Relaxed structures: GeSi3

In GeSi3, one Si atom in 24 (next to 4 Si) was replaced by B, Al or P. All runs used one cell of 32 atoms, in which the atoms and the lattice relaxed.

GeSi3 (P2/m), relaxed in PBEsol (GPAW):
{"group": "P2/m", "cell": {"a": 6.397, "b": 3.872, "c": 6.697, "beta": 90.02}, "sites": [["Ge", "2m", 0.0658, 0, 0.6711], ["Si", "2m", 0.4435, 0, 0.6677], ["Si", "2n", 0.0652, 0.5, 0.1625], ["Si", "2n", 0.4355, 0.5, 0.1657]]}

B substituting for Si (next to 4 Si) in GeSi3 (P2/m), 1 in 24, relaxed in PBEsol (GPAW):
32
Lattice="-6.3573 0 -6.6167 6.3501 0 -6.6099 6.3537 -7.6567 0.0034" pbc="T T T"
Ge 6.767 -7.634 -11.059
Si 2.824 -3.871 -11.075
Ge 5.976 -7.608 -8.758
Ge -0.515 -3.855 -8.773
Ge 5.976 -3.877 -8.758
Si 3.573 -3.828 -8.835
Si -2.781 -0.001 -8.839
Si 9.779 -7.44 -8.666
Si 0.439 -5.743 -7.69
Si 2.777 -5.743 -7.716
Si 7.049 -5.743 -7.683
B 9.106 -5.743 -7.703
Si -3.583 -1.947 -7.727
Si 0.411 -1.934 -7.701
Si 2.771 -1.882 -7.724
Si 6.765 -1.894 -7.698
Si 9.837 -5.743 -5.774
Si -0.505 -5.743 -5.572
Si 5.982 -5.743 -5.591
Si 3.623 -5.743 -5.527
Si -2.786 -1.889 -5.497
Si -0.432 -1.908 -5.533
Si 3.568 -1.939 -5.493
Si 5.922 -1.92 -5.53
Si 9.181 -7.614 -4.459
Si 2.82 -7.618 -4.35
Ge 6.777 -7.649 -4.409
Ge 0.417 -3.851 -4.449
Si 2.82 -3.867 -4.35
Ge 6.777 -3.836 -4.409
Ge 5.842 -7.631 -2.156
Si 3.429 -4.045 -2.056

Al substituting for Si (next to 4 Si) in GeSi3 (P2/m), 1 in 24, relaxed in PBEsol (GPAW):
32
Lattice="-6.4301 0 -6.7081 6.4281 0 -6.7061 6.4291 -7.7528 0.001" pbc="T T T"
Si 2.855 -3.882 -11.169
Ge 0.441 -0.01 -11.189
Si 3.613 -0.042 -8.975
Ge 5.957 -7.748 -8.908
Ge -0.416 -3.855 -8.93
Si 3.547 -3.867 -8.918
Ge 5.957 -3.881 -8.908
Si -2.882 -0.01 -8.919
Si 0.41 -5.815 -7.794
Si 2.78 -5.815 -7.81
Si 6.805 -5.815 -7.793
Al 9.232 -5.815 -7.809
Si -3.629 -1.955 -7.828
Si 6.864 -1.955 -7.798
Si 0.435 -1.921 -7.799
Si 2.8 -1.922 -7.827
Si -0.405 -5.815 -5.59
Si 3.599 -5.815 -5.58
Si 5.961 -5.815 -5.624
Si -2.794 -1.959 -5.616
Si -0.422 -1.941 -5.62
Si 3.636 -1.917 -5.615
Si 6.007 -1.935 -5.619
Si 10.103 -5.815 -5.528
Ge 6.869 -7.743 -4.516
Si 9.285 -7.747 -4.461
Ge 0.442 -3.866 -4.482
Ge 6.869 -3.886 -4.516
Si 2.857 -3.844 -4.489
Si -3.572 -0.033 -4.49
Si 3.614 -3.835 -2.268
Ge -0.415 -0.021 -2.223

P substituting for Si (next to 4 Si) in GeSi3 (P2/m), 1 in 24, relaxed in PBEsol (GPAW):
32
Lattice="-6.3614 0 -6.6847 6.3643 0 -6.6875 6.3628 -7.762 -0.0014" pbc="T T T"
Ge 6.773 -7.758 -11.195
Si 2.821 -3.872 -11.171
Si 3.561 -7.752 -8.92
Ge -0.429 -3.892 -8.869
Si 3.561 -3.891 -8.92
Ge 5.981 -3.874 -8.891
Ge -0.382 -0.007 -8.89
Si 3.517 -0.002 -8.885
Si 0.427 -5.822 -7.775
Si 2.785 -5.822 -7.804
Si 6.796 -5.822 -7.771
P 9.133 -5.822 -7.793
Si 0.408 -1.951 -7.766
Si 2.766 -1.959 -7.781
Si -3.597 -1.922 -7.78
Si 6.771 -1.93 -7.767
Si -0.425 -5.822 -5.622
Si 3.618 -5.822 -5.598
Si 5.982 -5.822 -5.593
Si 9.939 -5.822 -5.599
Si 3.591 -1.96 -5.565
Si -2.772 -1.921 -5.564
Si -0.417 -1.936 -5.599
Si 5.946 -1.945 -5.601
Si 2.821 -7.733 -4.465
Ge 0.408 -3.885 -4.507
Si 2.821 -3.91 -4.465
Ge 6.772 -3.874 -4.478
Ge 0.409 -0.007 -4.476
Si 2.82 -0.009 -4.485
Ge 5.932 -7.751 -2.184
Si 3.515 -3.879 -2.199

P substituting for Si (next to 4 Si) in GeSi3 (P2/m), 1 in 24, relaxed in r2SCAN (GPAW):
32
Lattice="-6.3744 0 -6.6916 6.3761 0 -6.6932 6.3753 -7.7653 -0.0008" pbc="T T T"
Ge 6.785 -7.762 -11.2
Si 2.822 -3.874 -11.178
Si 3.567 -7.756 -8.926
Ge -0.426 -3.893 -8.881
Si 3.567 -3.892 -8.926
Ge 5.988 -3.876 -8.9
Ge -0.387 -0.006 -8.899
Si 3.532 -0.004 -8.897
Si 0.424 -5.824 -7.783
Si 2.787 -5.824 -7.809
Si 6.804 -5.824 -7.779
P 9.15 -5.824 -7.8
Si 2.77 -1.956 -7.79
Si -3.605 -1.927 -7.789
Si 0.408 -1.95 -7.775
Si 6.783 -1.933 -7.776
Si -0.423 -5.824 -5.624
Si 3.62 -5.824 -5.6
Si 5.99 -5.824 -5.597
Si 9.962 -5.824 -5.598
Si 3.599 -1.958 -5.571
Si -2.776 -1.925 -5.571
Si -0.416 -1.937 -5.603
Si 5.959 -1.945 -5.604
Si 2.822 -7.741 -4.469
Ge 0.409 -3.886 -4.507
Si 2.822 -3.907 -4.469
Ge 6.785 -3.877 -4.483
Ge 0.41 -0.006 -4.482
Si 2.821 -0.009 -4.486
Ge 5.948 -7.755 -2.19
Si 3.531 -3.878 -2.205
